Relaxed structures: HgS

Biaxial strain was applied to HgS in the (11-20) plane. Positive strain is tensile. The atoms and the rest of the lattice relaxed, so that the only stress is the imposed one.

HgS (P3221), relaxed in r2SCAN+D4+SOC (our DFT code):
{"group": "P3_221", "cell": {"a": 4.208, "c": 9.549}, "sites": [["Hg", "3a", 0, 0.2633, "1/3"], ["S", "3b", 0, 0.5207, "5/6"]]}

HgS (P3221), relaxed in PBEsol+D3 (SIESTA):
{"group": "P3_221", "cell": {"a": 3.87, "c": 9.36}, "sites": [["Hg", "3a", 0, 0.3364, "1/3"], ["S", "3b", 0, 0.4302, "5/6"]]}

HgS (P3221), -1.6% biaxial strain in the (11-20) plane, relaxed in r2SCAN+D3(BJ) (our DFT code):
{"group": "C2", "cell": {"a": 7.122, "b": 4.227, "c": 9.396, "beta": 90.0}, "sites": [["Hg", "2a", 0, 0.7185, 0], ["Hg", "4c", 0.1412, 0.1397, 0.6666], ["S", "2b", 0, 0.4923, 0.5], ["S", "4c", 0.2499, 0.7549, 0.8326]]}

HgS (P3221), -1.6% biaxial strain in the (11-20) plane, relaxed in rVV10 (our DFT code):
{"group": "C2", "cell": {"a": 7.22, "b": 4.294, "c": 9.521, "beta": 90.0}, "sites": [["Hg", "2a", 0, 0.7124, 0], ["Hg", "4c", 0.144, 0.1427, 0.6667], ["S", "2b", 0, 0.4983, 0.5], ["S", "4c", 0.247, 0.2519, 0.1675]]}

HgS (P3221), -1.6% biaxial strain in the (11-20) plane, relaxed in LDA (Quantum ESPRESSO):
{"group": "C2", "cell": {"a": 6.899, "b": 4.105, "c": 9.144, "beta": 90.0}, "sites": [["Hg", "2a", 0, 0.6849, 0], ["Hg", "4c", 0.1569, 0.1565, 0.667], ["S", "2b", 0, 0.5189, 0.5], ["S", "4c", 0.2372, 0.2415, 0.1678]]}

HgS (P3221), -1.6% biaxial strain in the (11-20) plane, relaxed in r2SCAN+D4+SOC (our DFT code):
{"group": "C2", "cell": {"a": 7.172, "b": 4.256, "c": 9.396, "beta": 90.0}, "sites": [["Hg", "2a", 0, 0.7272, 0], ["Hg", "4c", 0.1371, 0.1353, 0.6665], ["S", "2b", 0, 0.4837, 0.5], ["S", "4c", 0.2458, 0.7593, 0.8327]]}

HgS (P3221), -1.6% biaxial strain in the (11-20) plane, relaxed in HSE06+D3(BJ) (our DFT code):
{"group": "C2", "cell": {"a": 7.005, "b": 4.153, "c": 9.269, "beta": 90.0}, "sites": [["Hg", "2a", 0, 0.6983, 0], ["Hg", "4c", 0.1502, 0.1494, 0.6668], ["S", "2b", 0, 0.5045, 0.5], ["S", "4c", 0.2444, 0.2493, 0.1674]]}

HgS (P3221), -1.6% biaxial strain in the (11-20) plane, relaxed in PBEsol+D3 (SIESTA):
{"group": "C2", "cell": {"a": 6.597, "b": 3.936, "c": 9.21, "beta": 90.0}, "sites": [["Hg", "2a", 0, 0.6647, 0], ["Hg", "4c", 0.1677, 0.1679, 0.6674], ["S", "2b", 0, 0.5729, 0.5], ["S", "4c", 0.2107, 0.2133, 0.1678]]}

HgS (P3221), -0.8% biaxial strain in the (11-20) plane, relaxed in r2SCAN+D3(BJ) (our DFT code):
{"group": "C2", "cell": {"a": 7.18, "b": 4.202, "c": 9.473, "beta": 90.0}, "sites": [["Hg", "2a", 0, 0.7233, 0], ["Hg", "4c", 0.1386, 0.1378, 0.6666], ["S", "2b", 0, 0.4901, 0.5], ["S", "4c", 0.2469, 0.7554, 0.833]]}

HgS (P3221), -0.8% biaxial strain in the (11-20) plane, relaxed in rVV10 (our DFT code):
{"group": "C2", "cell": {"a": 7.279, "b": 4.262, "c": 9.598, "beta": 90.0}, "sites": [["Hg", "2a", 0, 0.7163, 0], ["Hg", "4c", 0.142, 0.1414, 0.6667], ["S", "2b", 0, 0.4969, 0.5], ["S", "4c", 0.2498, 0.252, 0.1671]]}

HgS (P3221), -0.8% biaxial strain in the (11-20) plane, relaxed in LDA (Quantum ESPRESSO):
{"group": "C2", "cell": {"a": 6.955, "b": 4.075, "c": 9.219, "beta": 90.0}, "sites": [["Hg", "2a", 0, 0.689, 0], ["Hg", "4c", 0.1553, 0.155, 0.6668], ["S", "2b", 0, 0.5172, 0.5], ["S", "4c", 0.2396, 0.2419, 0.1672]]}

HgS (P3221), -0.8% biaxial strain in the (11-20) plane, relaxed in r2SCAN+D4+SOC (our DFT code):
{"group": "C2", "cell": {"a": 7.23, "b": 4.231, "c": 9.473, "beta": 90.0}, "sites": [["Hg", "2a", 0, 0.732, 0], ["Hg", "4c", 0.1344, 0.1335, 0.6666], ["S", "2b", 0, 0.4816, 0.5], ["S", "4c", 0.2427, 0.7597, 0.833]]}

HgS (P3221), -0.8% biaxial strain in the (11-20) plane, relaxed in HSE06+D3(BJ) (our DFT code):
{"group": "C2", "cell": {"a": 7.062, "b": 4.129, "c": 9.345, "beta": 90.0}, "sites": [["Hg", "2a", 0, 0.7035, 0], ["Hg", "4c", 0.1478, 0.1476, 0.6667], ["S", "2b", 0, 0.5026, 0.5], ["S", "4c", 0.2474, 0.2493, 0.1671]]}

HgS (P3221), -0.8% biaxial strain in the (11-20) plane, relaxed in PBEsol+D3 (SIESTA):
{"group": "C2", "cell": {"a": 6.65, "b": 3.902, "c": 9.285, "beta": 90.0}, "sites": [["Hg", "2a", 0, 0.664, 0], ["Hg", "4c", 0.1679, 0.168, 0.667], ["S", "2b", 0, 0.5715, 0.5], ["S", "4c", 0.2129, 0.2142, 0.1673]]}

HgS (P3221), +0.8% biaxial strain in the (11-20) plane, relaxed in r2SCAN+D3(BJ) (our DFT code):
{"group": "C2", "cell": {"a": 7.295, "b": 4.157, "c": 9.626, "beta": 90.0}, "sites": [["Hg", "2a", 0, 0.733, 0], ["Hg", "4c", 0.1331, 0.1339, 0.6668], ["S", "2b", 0, 0.4854, 0.5], ["S", "4c", 0.2409, 0.7569, 0.8337]]}

HgS (P3221), +0.8% biaxial strain in the (11-20) plane, relaxed in rVV10 (our DFT code):
{"group": "C2", "cell": {"a": 7.396, "b": 4.211, "c": 9.753, "beta": 90.0}, "sites": [["Hg", "2a", 0, 0.7251, 0], ["Hg", "4c", 0.1372, 0.1379, 0.6667], ["S", "2b", 0, 0.4928, 0.5], ["S", "4c", 0.2445, 0.7532, 0.8337]]}

HgS (P3221), +0.8% biaxial strain in the (11-20) plane, relaxed in LDA (Quantum ESPRESSO):
{"group": "C2", "cell": {"a": 7.067, "b": 4.021, "c": 9.367, "beta": 90.0}, "sites": [["Hg", "2a", 0, 0.6985, 0], ["Hg", "4c", 0.1508, 0.1513, 0.6666], ["S", "2b", 0, 0.5132, 0.5], ["S", "4c", 0.2453, 0.2428, 0.1662]]}

HgS (P3221), +0.8% biaxial strain in the (11-20) plane, relaxed in r2SCAN+D4+SOC (our DFT code):
{"group": "C2", "cell": {"a": 7.347, "b": 4.187, "c": 9.625, "beta": 90.0}, "sites": [["Hg", "2a", 0, 0.7415, 0], ["Hg", "4c", 0.1287, 0.1297, 0.6668], ["S", "2b", 0, 0.477, 0.5], ["S", "4c", 0.2366, 0.761, 0.8336]]}

HgS (P3221), +0.8% biaxial strain in the (11-20) plane, relaxed in HSE06+D3(BJ) (our DFT code):
{"group": "C2", "cell": {"a": 7.175, "b": 4.091, "c": 9.495, "beta": 90.0}, "sites": [["Hg", "2a", 0, 0.7156, 0], ["Hg", "4c", 0.1422, 0.1428, 0.6667], ["S", "2b", 0, 0.4966, 0.5], ["S", "4c", 0.2466, 0.7511, 0.8337]]}

HgS (P3221), +0.8% biaxial strain in the (11-20) plane, relaxed in PBEsol+D3 (SIESTA):
{"group": "C2", "cell": {"a": 6.758, "b": 3.84, "c": 9.435, "beta": 90.0}, "sites": [["Hg", "2a", 0, 0.6635, 0], ["Hg", "4c", 0.1685, 0.1682, 0.6662], ["S", "2b", 0, 0.5679, 0.5], ["S", "4c", 0.2174, 0.2161, 0.1661]]}

HgS (P3221), +1.6% biaxial strain in the (11-20) plane, relaxed in r2SCAN+D3(BJ) (our DFT code):
{"group": "C2", "cell": {"a": 7.353, "b": 4.137, "c": 9.702, "beta": 90.0}, "sites": [["Hg", "2a", 0, 0.7379, 0], ["Hg", "4c", 0.1301, 0.1319, 0.6669], ["S", "2b", 0, 0.4828, 0.5], ["S", "4c", 0.2377, 0.7578, 0.834]]}

HgS (P3221), +1.6% biaxial strain in the (11-20) plane, relaxed in rVV10 (our DFT code):
{"group": "C2", "cell": {"a": 7.455, "b": 4.188, "c": 9.831, "beta": 90.0}, "sites": [["Hg", "2a", 0, 0.7297, 0], ["Hg", "4c", 0.1345, 0.1361, 0.6668], ["S", "2b", 0, 0.4905, 0.5], ["S", "4c", 0.2415, 0.7538, 0.8341]]}

HgS (P3221), +1.6% biaxial strain in the (11-20) plane, relaxed in LDA (Quantum ESPRESSO):
{"group": "C2", "cell": {"a": 7.123, "b": 4.0, "c": 9.442, "beta": 90.0}, "sites": [["Hg", "2a", 0, 0.7039, 0], ["Hg", "4c", 0.148, 0.1492, 0.6666], ["S", "2b", 0, 0.5107, 0.5], ["S", "4c", 0.2485, 0.2435, 0.1659]]}

HgS (P3221), +1.6% biaxial strain in the (11-20) plane, relaxed in r2SCAN+D4+SOC (our DFT code):
{"group": "C2", "cell": {"a": 7.405, "b": 4.167, "c": 9.702, "beta": 90.0}, "sites": [["Hg", "2a", 0, 0.7463, 0], ["Hg", "4c", 0.1257, 0.1278, 0.667], ["S", "2b", 0, 0.4744, 0.5], ["S", "4c", 0.2334, 0.7619, 0.8339]]}

HgS (P3221), +1.6% biaxial strain in the (11-20) plane, relaxed in HSE06+D3(BJ) (our DFT code):
{"group": "C2", "cell": {"a": 7.232, "b": 4.075, "c": 9.571, "beta": 90.0}, "sites": [["Hg", "2a", 0, 0.7217, 0], ["Hg", "4c", 0.139, 0.1403, 0.6668], ["S", "2b", 0, 0.4934, 0.5], ["S", "4c", 0.2434, 0.7521, 0.834]]}

HgS (P3221), +1.6% biaxial strain in the (11-20) plane, relaxed in PBEsol+D3 (SIESTA):
{"group": "C2", "cell": {"a": 6.811, "b": 3.812, "c": 9.509, "beta": 90.0}, "sites": [["Hg", "2a", 0, 0.6632, 0], ["Hg", "4c", 0.1691, 0.1683, 0.6659], ["S", "2b", 0, 0.5658, 0.5], ["S", "4c", 0.2198, 0.2172, 0.1654]]}

HgS (P3221), +1.6% biaxial strain in the (11-20) plane, other dimensions held, relaxed in r2SCAN+D3(BJ) (our DFT code):
{"group": "C2", "cell": {"a": 7.353, "b": 4.179, "c": 9.702, "beta": 90.0}, "sites": [["Hg", "2a", 0, 0.7411, 0], ["Hg", "4c", 0.1288, 0.13, 0.6668], ["S", "2b", 0, 0.4786, 0.5], ["S", "4c", 0.237, 0.7601, 0.8337]]}

HgS (P3221), +1.6% biaxial strain in the (11-20) plane, other dimensions held, relaxed in rVV10 (our DFT code):
{"group": "C2", "cell": {"a": 7.455, "b": 4.236, "c": 9.831, "beta": 90.0}, "sites": [["Hg", "2a", 0, 0.7332, 0], ["Hg", "4c", 0.133, 0.134, 0.6668], ["S", "2b", 0, 0.4857, 0.5], ["S", "4c", 0.2406, 0.7566, 0.8337]]}

HgS (P3221), +1.6% biaxial strain in the (11-20) plane, other dimensions held, relaxed in LDA (Quantum ESPRESSO):
{"group": "C2", "cell": {"a": 7.123, "b": 4.048, "c": 9.442, "beta": 90.0}, "sites": [["Hg", "2a", 0, 0.7079, 0], ["Hg", "4c", 0.1461, 0.1467, 0.6666], ["S", "2b", 0, 0.5054, 0.5], ["S", "4c", 0.2494, 0.2466, 0.1662]]}

HgS (P3221), +1.6% biaxial strain in the (11-20) plane, other dimensions held, relaxed in r2SCAN+D4+SOC (our DFT code):
{"group": "C2", "cell": {"a": 7.405, "b": 4.208, "c": 9.702, "beta": 90.0}, "sites": [["Hg", "2a", 0, 0.7492, 0], ["Hg", "4c", 0.1246, 0.1258, 0.6668], ["S", "2b", 0, 0.4702, 0.5], ["S", "4c", 0.2328, 0.7645, 0.8338]]}

HgS (P3221), +1.6% biaxial strain in the (11-20) plane, other dimensions held, relaxed in HSE06+D3(BJ) (our DFT code):
{"group": "C2", "cell": {"a": 7.232, "b": 4.11, "c": 9.571, "beta": 90.0}, "sites": [["Hg", "2a", 0, 0.7245, 0], ["Hg", "4c", 0.1374, 0.1387, 0.6668], ["S", "2b", 0, 0.4902, 0.5], ["S", "4c", 0.2424, 0.7539, 0.8335]]}

HgS (P3221), +1.6% biaxial strain in the (11-20) plane, other dimensions held, relaxed in PBEsol+D3 (SIESTA):
{"group": "C2", "cell": {"a": 6.811, "b": 3.87, "c": 9.509, "beta": 90.0}, "sites": [["Hg", "2a", 0, 0.6616, 0], ["Hg", "4c", 0.1696, 0.1692, 0.6662], ["S", "2b", 0, 0.559, 0.5], ["S", "4c", 0.222, 0.2205, 0.166]]}
